SnPbSi2Ge4 (Cm)

This crystal was modelled from SnSiGe2 (Cm; itself made from SiGe by substitution) by replacing 50% of the Sn by Pb in an ordered pattern.

How was it computed?
The DFT code relaxed the cell in PBE, with the DFT code's soft PAW datasets, plane waves to 420 eV, Gaussian smearing of 0.1 eV. A copy was also relaxed with the machine-learned potential PET-OMAD-S and r2SCAN.

Computing times, on virtual CPUs of a shared Intel Xeon (Granite Rapids) server
Method | k-points | One run
PBE | 9×9×5 | 5.2 min on 2 CPUs
r2SCAN | 9×9×5 | 2.8 min on 2 CPUs
PET-OMAD-S | n/a | under 1 s on 1 CPU
One run is the wall time to compute the 8-atom cell from scratch, at fixed geometry with those k-points, plus any analysis of its bands, orbitals and charges, which differs between methods.

Where are the atoms?
Monoclinic, Cm (No. 8), with a = 13.898 Å, b = 4.182 Å, c = 7.342 Å, β = 99.6°
Si 2a (0.9970, 0, 0.992), 2a (0.2526, 0, 0.761)
Ge 2a (0.9411, 0, 0.285), 2a (0.4306, 0, 0.836), 2a (0.1754, 0, 0.038), 2a (0.7032, 0, 0.587)
Pb 2a (0.5028, 0, 0.509)
Sn 2a (0.7472, 0, 0.242)

Si has 4 Ge at 2.41 to 2.49 Å; Sn has 4 Ge at 2.66 to 2.70 Å.

What is known of its stability?
At 0 K, PBE finds no imaginary vibration at the zone centre. In PBE it is unstable against its elements.

What does the calculation predict?
Property | PBE | PET-OMAD-S | r2SCAN
Formation energy (eV/atom) | 0.128 | 0.120 | n/a
Volume per atom (Å³) | 26.29 | 25.19 | 25.30
Bulk modulus (GPa) | 53 | 57 | 62
Shear modulus (GPa) | 34 | 29 | 43
Debye temperature from elasticity (K) | 281 | 258 | 312

It has no band gap in PBE.